Relaxed structures: SrCa3Hf4Sb8

Hydrostatic pressure was applied to SrCa3Hf4Sb8. The atoms and the lattice relaxed at each pressure.

SrCa3Hf4Sb8 (R-3m), at 2 GPa, relaxed in r2SCAN (VASP):
{"group": "R-3m", "cell": {"a": 8.363, "c": 21.914}, "sites": [["Ca", "9e", 0, 0.5, 0], ["Hf", "3b", 0, 0, 0.5], ["Hf", "9d", 0, 0.5, 0.5], ["Sb", "6c", 0, 0, 0.2416], ["Sb", "18h", 0.0039, 0.502, 0.2406], ["Sr", "3a", 0, 0, 0]]}

SrCa3Hf4Sb8 (R-3m), at 2 GPa, relaxed in PBEsol (VASP):
{"group": "R-3m", "cell": {"a": 8.218, "c": 21.809}, "sites": [["Ca", "9e", 0, 0.5, 0], ["Hf", "3b", 0, 0, 0.5], ["Hf", "9d", 0, 0.5, 0.5], ["Sb", "6c", 0, 0, 0.2422], ["Sb", "18h", 0.0041, 0.502, 0.2413], ["Sr", "3a", 0, 0, 0]]}

SrCa3Hf4Sb8 (R-3m), at 4 GPa, relaxed in r2SCAN (VASP):
{"group": "R-3m", "cell": {"a": 8.281, "c": 21.726}, "sites": [["Ca", "9e", 0, 0.5, 0], ["Hf", "3b", 0, 0, 0.5], ["Hf", "9d", 0, 0.5, 0.5], ["Sb", "6c", 0, 0, 0.2422], ["Sb", "18h", 0.004, 0.502, 0.2412], ["Sr", "3a", 0, 0, 0]]}

SrCa3Hf4Sb8 (R-3m), at 4 GPa, relaxed in PBEsol (VASP):
{"group": "R-3m", "cell": {"a": 8.136, "c": 21.643}, "sites": [["Ca", "9e", 0, 0.5, 0], ["Hf", "3b", 0, 0, 0.5], ["Hf", "9d", 0, 0.5, 0.5], ["Sb", "6c", 0, 0, 0.2428], ["Sb", "18h", 0.0042, 0.5021, 0.2418], ["Sr", "3a", 0, 0, 0]]}

SrCa3Hf4Sb8 (R-3m), at 6 GPa, relaxed in r2SCAN (VASP):
{"group": "R-3m", "cell": {"a": 8.208, "c": 21.558}, "sites": [["Ca", "9e", 0, 0.5, 0], ["Hf", "3b", 0, 0, 0.5], ["Hf", "9d", 0, 0.5, 0.5], ["Sb", "6c", 0, 0, 0.2427], ["Sb", "18h", 0.0041, 0.5021, 0.2416], ["Sr", "3a", 0, 0, 0]]}

SrCa3Hf4Sb8 (R-3m), at 6 GPa, relaxed in PBEsol (VASP):
{"group": "R-3m", "cell": {"a": 8.061, "c": 21.5}, "sites": [["Ca", "9e", 0, 0.5, 0], ["Hf", "3b", 0, 0, 0.5], ["Hf", "9d", 0, 0.5, 0.5], ["Sb", "6c", 0, 0, 0.2434], ["Sb", "18h", 0.0043, 0.5021, 0.2423], ["Sr", "3a", 0, 0, 0]]}
